Tetragonal SrSnTi2S6 from first principles

This crystal was built from PbSnZr2O6 (P4/mmm; itself made from PbZrO3 by substitution) by replacing Pb by Sr, then replacing Zr by Ti, then replacing O by S.

Method
PBE: plane-wave DFT (VASP), gave the structure
MACE-MPA-0: machine-learned potential, relaxed for itself

Computing times, on virtual CPUs of a shared server
Method | k-points | One run
PBE (VASP) | 7×7×3 | 2.6 min on 2 CPUs
MACE-MPA-0 | n/a | under 1 s on 1 CPU
One run is the wall time to compute the 10-atom cell from scratch, at fixed geometry with those k-points, plus any analysis of its bands, orbitals and charges, which differs between methods.

A machine-learned potential finds that this structure, once disturbed, distorts and gains at least 142 meV per atom. The density of states is a broadened average over interpolated bands, and can be 20% or more from the value at the Fermi level itself. In a related crystal, the density of states at E_F still moved on a denser k-mesh. The formation energy's elemental references include the S8 molecule.

Structure
The crystal is tetragonal (P4/mmm). Its primitive cell in fractional coordinates:
a, b, c = 4.763, 4.763, 9.526 Å; α, β, γ = 90°, 90°, 90°
S 0.5 0 0.7541
S 0 0 0
S 0 0.5 0.7541
S 0.5 0 0.2459
S 0 0 0.5
S 0 0.5 0.2459
Ti 0 0 0.7505
Ti 0 0 0.2495
Sn 0.5 0.5 0
Sr 0.5 0.5 0.5

Stability
At 0 K, MACE-MPA-0 finds it unstable, with imaginary vibration at the zone centre (down to 135i cm⁻¹).

Properties
Method | Formation energy (eV/atom) | Volume per atom (Å³) | Density of states at E_F (states/eV per atom)
PBE | −1.081 | 21.61 | 0.25
MACE-MPA-0 | −1.091 | 21.47 | n/a

It has no band gap in PBE, and the states at the Fermi level are mainly S p and Ti d.